Relaxed structures: Sn5MgO6

Hydrostatic pressure was applied to Sn5MgO6. The atoms and the lattice relaxed at each pressure.

Sn5MgO6 (P4mm), at 2 GPa, relaxed in r2SCAN+D3(BJ) (VASP):
{"group": "P4mm", "cell": {"a": 3.801, "c": 13.533}, "sites": [["Mg", "1b", 0.5, 0.5, 0.292], ["O", "2c", 0, 0.5, 0.0021], ["O", "2c", 0, 0.5, 0.3253], ["O", "2c", 0, 0.5, 0.6634], ["Sn", "1a", 0, 0, 0.0847], ["Sn", "1a", 0, 0, 0.4057], ["Sn", "1a", 0, 0, 0.7451], ["Sn", "1b", 0.5, 0.5, 0.5764], ["Sn", "1b", 0.5, 0.5, 0.9146]]}

Sn5MgO6 (P4mm), at 2 GPa, relaxed in PBE+D3(BJ) (VASP):
{"group": "P4mm", "cell": {"a": 3.844, "c": 13.293}, "sites": [["Mg", "1b", 0.5, 0.5, 0.2888], ["O", "2c", 0, 0.5, 0.0056], ["O", "2c", 0, 0.5, 0.3209], ["O", "2c", 0, 0.5, 0.6625], ["Sn", "1a", 0, 0, 0.091], ["Sn", "1a", 0, 0, 0.4043], ["Sn", "1a", 0, 0, 0.7471], ["Sn", "1b", 0.5, 0.5, 0.5743], ["Sn", "1b", 0.5, 0.5, 0.9165]]}

Sn5MgO6 (P4mm), at 4 GPa, relaxed in r2SCAN+D3(BJ) (VASP):
{"group": "P4mm", "cell": {"a": 3.784, "c": 13.119}, "sites": [["Mg", "1b", 0.5, 0.5, 0.2881], ["O", "2c", 0, 0.5, 0.0044], ["O", "2c", 0, 0.5, 0.3226], ["O", "2c", 0, 0.5, 0.6634], ["Sn", "1a", 0, 0, 0.0896], ["Sn", "1a", 0, 0, 0.4057], ["Sn", "1a", 0, 0, 0.7475], ["Sn", "1b", 0.5, 0.5, 0.574], ["Sn", "1b", 0.5, 0.5, 0.9143]]}

Sn5MgO6 (P4mm), at 4 GPa, relaxed in PBE+D3(BJ) (VASP):
{"group": "P4mm", "cell": {"a": 3.826, "c": 12.882}, "sites": [["Mg", "1b", 0.5, 0.5, 0.2851], ["O", "2c", 0, 0.5, 0.0077], ["O", "2c", 0, 0.5, 0.3183], ["O", "2c", 0, 0.5, 0.6625], ["Sn", "1a", 0, 0, 0.0957], ["Sn", "1a", 0, 0, 0.4045], ["Sn", "1a", 0, 0, 0.7497], ["Sn", "1b", 0.5, 0.5, 0.5719], ["Sn", "1b", 0.5, 0.5, 0.9161]]}

Sn5MgO6 (P4mm), at 6 GPa, relaxed in r2SCAN+D3(BJ) (VASP):
{"group": "P4mm", "cell": {"a": 3.769, "c": 12.814}, "sites": [["Mg", "1b", 0.5, 0.5, 0.2851], ["O", "2c", 0, 0.5, 0.0061], ["O", "2c", 0, 0.5, 0.3207], ["O", "2c", 0, 0.5, 0.6633], ["Sn", "1a", 0, 0, 0.0932], ["Sn", "1a", 0, 0, 0.4058], ["Sn", "1a", 0, 0, 0.7495], ["Sn", "1b", 0.5, 0.5, 0.5721], ["Sn", "1b", 0.5, 0.5, 0.914]]}

Sn5MgO6 (P4mm), at 6 GPa, relaxed in PBE+D3(BJ) (VASP):
{"group": "P4mm", "cell": {"a": 3.811, "c": 12.586}, "sites": [["Mg", "1b", 0.5, 0.5, 0.2826], ["O", "2c", 0, 0.5, 0.0087], ["O", "2c", 0, 0.5, 0.3168], ["O", "2c", 0, 0.5, 0.6626], ["Sn", "1a", 0, 0, 0.0987], ["Sn", "1a", 0, 0, 0.4053], ["Sn", "1a", 0, 0, 0.7518], ["Sn", "1b", 0.5, 0.5, 0.5702], ["Sn", "1b", 0.5, 0.5, 0.9152]]}

Sn5MgO6 (P4mm), at 8 GPa, relaxed in r2SCAN+D3(BJ) (VASP):
{"group": "P4mm", "cell": {"a": 3.746, "c": 12.6}, "sites": [["Mg", "1b", 0.5, 0.5, 0.2822], ["O", "2c", 0, 0.5, 0.0072], ["O", "2c", 0, 0.5, 0.3197], ["O", "2c", 0, 0.5, 0.6633], ["Sn", "1a", 0, 0, 0.0958], ["Sn", "1a", 0, 0, 0.4066], ["Sn", "1a", 0, 0, 0.7515], ["Sn", "1b", 0.5, 0.5, 0.5705], ["Sn", "1b", 0.5, 0.5, 0.913]]}

Sn5MgO6 (P4mm), at 8 GPa, relaxed in PBE+D3(BJ) (VASP):
{"group": "P4mm", "cell": {"a": 3.796, "c": 12.35}, "sites": [["Mg", "1b", 0.5, 0.5, 0.2804], ["O", "2c", 0, 0.5, 0.0095], ["O", "2c", 0, 0.5, 0.3157], ["O", "2c", 0, 0.5, 0.6627], ["Sn", "1a", 0, 0, 0.1011], ["Sn", "1a", 0, 0, 0.406], ["Sn", "1a", 0, 0, 0.7535], ["Sn", "1b", 0.5, 0.5, 0.5688], ["Sn", "1b", 0.5, 0.5, 0.9144]]}
